Magnetic moments of Na2VO3 (Pnma)

The starting structure is Materials Project mp-754331.

Method
VASP relaxed the atoms and the lattice in PBE+U, with PBE PAW potentials (O, Na_pv, V_pv), a 520 eV cutoff, Gaussian smearing of 0.05 eV, U = 3.25 eV on V d and 4×3×4 k-points along the computed cell's own vectors. r2SCAN was run once at that geometry, with no U, from the same starting spins. The spins are collinear and spin–orbit coupling is left out, so no moment has an orbital part. An atom's moment is the part within a sphere round it, so the atoms' moments needn't add up to the cell's. In a test, such moments on V to Ni lay typically 0.2 to 0.4 μB from measured ordered moments. In a test, a search of spin orders like the one below ended with antiparallel spins for three in four known antiferromagnets, and with parallel ones for seven in eight ferromagnets.

Computing times, on virtual CPUs of a shared Intel Xeon server
Method | k-points | Work | Runs | Total CPU time
PBE+U (VASP) | 4×3×4 | 1 cell of 24 atoms, relaxed | 4 | 93 min
r2SCAN (VASP) | 4×3×4 | 1 cell of 24 atoms, fixed geometry | 1 | 56 min
A total includes any relaxation, mostly from another method's geometry, and further runs for band edges, spin states, other properties or references, whose cells and meshes can differ.

The PBE+U formation energy is against the pure elements, each relaxed by the same method but with no U on V. It includes the fitted corrections of Wang et al. (2021) that the Materials Project uses: −0.687 eV for each O and −1.700 eV for each V. In a test on known compounds, such values lay typically 0.05 eV per atom from measured enthalpies, and over 0.18 in one case of ten. It doesn't show whether the crystal is stable against other compounds.

Structure
The crystal is orthorhombic (Pnma). Its 24-atom cell in JSON:
{"lattice_angstrom": [[5.38, 0.0, 0.0], [0.0, 9.3648, 0.0], [0.0, 0.0, 6.1229]], "species": ["O", "O", "O", "O", "O", "O", "O", "O", "O", "O", "O", "O", "Na", "Na", "Na", "Na", "Na", "Na", "Na", "Na", "V", "V", "V", "V"], "fractional": [[0.6381, 0.25, 0.3732], [0.8619, 0.75, 0.8732], [0.1381, 0.25, 0.1268], [0.3619, 0.75, 0.6268], [0.5109, 0.6148, 0.2162], [0.5109, 0.8852, 0.2162], [0.9891, 0.3852, 0.7162], [0.9891, 0.1148, 0.7162], [0.0109, 0.6148, 0.2838], [0.0109, 0.8852, 0.2838], [0.4891, 0.1148, 0.7838], [0.4891, 0.3852, 0.7838], [0.7372, 0.9195, 0.6082], [0.7372, 0.5805, 0.6082], [0.7628, 0.0805, 0.1082], [0.7628, 0.4195, 0.1082], [0.2372, 0.5805, 0.8918], [0.2372, 0.9195, 0.8918], [0.2628, 0.0805, 0.3918], [0.2628, 0.4195, 0.3918], [0.7815, 0.75, 0.1475], [0.2815, 0.75, 0.3525], [0.7185, 0.25, 0.6475], [0.2185, 0.25, 0.8525]]}

Spin moments in μB, in the same order of atoms:
PBE+U: −0.06 −0.06 −0.06 −0.06 −0.01 −0.01 −0.01 −0.01 −0.01 −0.01 −0.01 −0.01 0.00 0.00 0.00 0.00 0.00 0.00 0.00 0.00 1.05 1.05 1.05 1.05
r2SCAN: −0.06 −0.06 −0.06 −0.06 −0.01 −0.01 −0.01 −0.01 −0.01 −0.01 −0.01 −0.01 0.00 0.00 0.00 0.00 0.00 0.00 0.00 0.00 1.02 1.02 1.02 1.02

Results
Property | Method and value
Net spin moment of the 24-atom cell | PBE+U gives 4.00 μB, r2SCAN gives 4.00 μB
Formation energy | PBE+U gives −2.274 eV/atom
Volume | PBE+U gives 12.85 Å³ per atom

In PBE+U the state given has parallel spins, and a gap at the computed k-points. Its spins started with sizes of 3 μB on V. The crystal was first relaxed from a start with parallel spins, and two other patterns of signs were then tried at that geometry. The first state is the one given. The nearest other had antiparallel spins that cancel, and lay within 1 meV per atom of V of it, above or below. So small a difference leaves the true order open. The relaxation kept the symmetry of the atoms and their starting spins. Any distortions of under 0.02 Å were then averaged out.